Relaxed structures: In3GaTe2Se2

In In3GaTe2Se2, one In atom in 12 (next to 1 In and 3 Te) was replaced by Cd or Hg. All runs used one cell of 32 atoms, in which the atoms and the lattice relaxed.

In3GaTe2Se2 (P3m1), relaxed in PBE+D3(BJ) (GPAW):
{"group": "P3m1", "cell": {"a": 4.122, "c": 16.623}, "sites": [["Ga", "1a", 0, 0, 0.4121], ["In", "1a", 0, 0, 0.5695], ["In", "1b", "1/3", "2/3", 0.0818], ["In", "1b", "1/3", "2/3", 0.9149], ["Se", "1b", "1/3", "2/3", 0.351], ["Se", "1c", "2/3", "1/3", 0.8405], ["Te", "1b", "1/3", "2/3", 0.6587], ["Te", "1c", "2/3", "1/3", 0.1714]]}

Cd substituting for In (next to 1 In and 3 Te) in In3GaTe2Se2 (P3m1), 1 in 12, spin-polarized, relaxed in PBE+D3(BJ) (GPAW):
{"group": "P3m1", "cell": {"a": 8.26, "c": 16.399}, "sites": [["Cd", "1a", 0, 0, 0.0829], ["Ga", "1b", "1/3", "2/3", 0.4095], ["Ga", "3d", 0.3343, 0.1672, 0.4098], ["In", "1a", 0, 0, 0.9178], ["In", "1b", "1/3", "2/3", 0.5698], ["In", "3d", 0.0041, 0.5021, 0.9147], ["In", "3d", 0.0072, 0.5036, 0.0847], ["In", "3d", 0.3344, 0.1672, 0.5699], ["Se", "1a", 0, 0, 0.3497], ["Se", "1c", "2/3", "1/3", 0.8423], ["Se", "3d", 0.1667, 0.3335, 0.8383], ["Se", "3d", 0.5, 0, 0.3484], ["Te", "1a", 0, 0, 0.659], ["Te", "1c", "2/3", "1/3", 0.1695], ["Te", "3d", 0.0003, 0.5002, 0.6601], ["Te", "3d", 0.1653, 0.3306, 0.1739]]}

Hg substituting for In (next to 1 In and 3 Te) in In3GaTe2Se2 (P3m1), 1 in 12, spin-polarized, relaxed in PBE+D3(BJ) (GPAW):
{"group": "P3m1", "cell": {"a": 8.227, "c": 16.519}, "sites": [["Ga", "1b", "1/3", "2/3", 0.4108], ["Ga", "3d", 0.3344, 0.1672, 0.411], ["Hg", "1a", 0, 0, 0.0732], ["In", "1a", 0, 0, 0.9116], ["In", "1b", "1/3", "2/3", 0.5697], ["In", "3d", 0.0036, 0.5018, 0.9164], ["In", "3d", 0.0083, 0.5041, 0.0851], ["In", "3d", 0.3343, 0.1672, 0.5696], ["Se", "1a", 0, 0, 0.3506], ["Se", "1c", "2/3", "1/3", 0.8435], ["Se", "3d", 0.0002, 0.5001, 0.3494], ["Se", "3d", 0.1684, 0.3368, 0.8381], ["Te", "1a", 0, 0, 0.6588], ["Te", "1c", "2/3", "1/3", 0.1701], ["Te", "3d", 0, 0.5, 0.6598], ["Te", "3d", 0.1635, 0.327, 0.1746]]}
